Crystal record: CoPtGeSi (Pm)

CoPtGeSi was modelled from Ni2GeSi (P21/m; itself made from NiGe by substitution) by replacing 50% of the Ni by Pt in an ordered pattern, then replacing Ni by Co.

The DFT code relaxed the cell in PBE, with the DFT code's soft PAW datasets, plane waves to 420 eV, Gaussian smearing of 0.1 eV. A copy was also relaxed with the machine-learned potential PET-OMat-S.

Computing times, on virtual CPUs of a shared Intel Xeon (Granite Rapids) server
Method | k-points | One run
PBE | 6×10×6 | 4.4 min on 1 CPU
r2SCAN | 6×10×6 | 5.1 min on 1 CPU
PET-OMat-S | n/a | under 1 s on 1 CPU
One run is the wall time to compute the 8-atom cell from scratch, at fixed geometry with those k-points, plus any analysis of its bands, orbitals and charges, which differs between methods.

The density of states is a broadened average over interpolated bands, and can be 20% or more from the value at the Fermi level itself. The properties listed below are for a state with no moment on Co.

Property | Method and value
Formation energy (eV/atom) | PBE gives −0.466, PET-OMat-S gives −0.456
Volume per atom (Å³) | PBE gives 14.37, PET-OMat-S gives 14.38
Bulk modulus (GPa) | PET-OMat-S gives 161
Density of states at E_F (states/eV per atom) | PBE gives 0.20

It has no band gap in PBE.

At 0 K, PET-OMat-S finds no imaginary vibration in a supercell of 64 atoms.

Monoclinic, Pm (No. 6), with a = 5.357 Å, b = 3.527 Å, c = 6.084 Å, β = 90.0°
Si 1b (0.675, 1/2, 0.915), 1a (0.312, 0, 0.074)
Pt 1b (0.503, 1/2, 0.288), 1a (0.987, 0, 0.817)
Co 1a (0.497, 0, 0.713), 1b (0.002, 1/2, 0.192)
Ge 1b (0.197, 1/2, 0.585), 1a (0.826, 0, 0.414)